Computed properties of Cd2SbBr (P3m1)

This crystal was modelled from Cd2PBr (P3m1; itself made from CdSe by substitution) by replacing P by Sb.

PBEsol: plane-wave DFT (VASP), gave the structure
MACE-MPA-0: machine-learned potential, relaxed for itself
r2SCAN: meta-GGA DFT (GPAW), relaxed for itself

Computing times, on virtual CPUs of a shared server
Method | k-points | One run
PBEsol (VASP) | 7×7×4 | not given
r2SCAN (GPAW) | 7×7×4 | 2.5 min on 2 CPUs
HSE06 (PySCF) | 4×4×2 | not given
MACE-MPA-0 | n/a | under 1 s on 1 CPU
One run is the wall time to compute the 4-atom cell from scratch, at fixed geometry with those k-points, plus any analysis of its bands, orbitals and charges, which differs between methods.

A machine-learned potential finds that this structure, once disturbed, distorts and gains at least 15 meV per atom. The formation energy's elemental references include the Br2 molecule.

The crystal is trigonal (P3m1). Its primitive cell in POSCAR format:
Cd2SbBr
1.0
4.7069 0 0
-2.3535 -4.0763 0
0 0 -7.094
Sb Br Cd
1 1 2
Direct
0.3333 0.6667 0.5915
0 0 0.1269
0 0 0.556
0.3333 0.6667 0.974

Formation energy (eV/atom): PBEsol gives −0.246, MACE-MPA-0 gives −0.316, r2SCAN gives −0.393
Volume per atom (Å³): PBEsol gives 34.03, MACE-MPA-0 gives 36.97, r2SCAN gives 34.95
Bulk modulus (GPa): PBEsol gives 28
Highest TO phonon at Γ (cm⁻¹): PBEsol gives 186, MACE-MPA-0 gives 161

It has no band gap in PBEsol.

At 0 K, PBEsol finds no imaginary vibration at the zone centre, though MACE-MPA-0 finds almost no stiffness against one strain.